Relaxed structures: HgS

In HgS, every S atom was replaced by Se or Te. Each began in the structure of HgS, and the atoms and the lattice relaxed within its symmetry.

HgTe (P3221), relaxed in r2SCAN+D3(BJ) (VASP):
{"group": "P3_221", "cell": {"a": 4.58, "c": 10.32}, "sites": [["Hg", "3b", 0, 0.6701, "5/6"], ["Te", "3a", 0, 0.5267, "1/3"]]}

HgTe (P3221), relaxed in rev-vdW-DF2 (VASP):
{"group": "P3_221", "cell": {"a": 4.575, "c": 10.345}, "sites": [["Hg", "3b", 0, 0.6614, "5/6"], ["Te", "3a", 0, 0.5395, "1/3"]]}

HgSe (P3221), held on the lattice of HgS, relaxed in rev-vdW-DF2 (VASP):
{"group": "P3_221", "cell": {"a": 4.186, "c": 9.547}, "sites": [["Hg", "3b", 0, 0.6659, "5/6"], ["Se", "3a", 0, 0.5545, "1/3"]]}
